Relaxed structures: ScN

In ScN, every Sc atom was replaced by Ti or In. Each began in the structure of ScN, and the atoms and the lattice relaxed within its symmetry.

InN (Fm-3m), relaxed in revPBE (SIESTA):
{"group": "Fm-3m", "cell": {"a": 4.762}, "sites": [["In", "4a", 0, 0, 0], ["N", "4b", 0, 0, 0.5]]}

InN (Fm-3m), held on the lattice of ScN, relaxed in TPSS (VASP):
{"group": "Fm-3m", "cell": {"a": 4.511}, "sites": [["In", "4a", 0, 0, 0], ["N", "4b", 0, 0, 0.5]]}
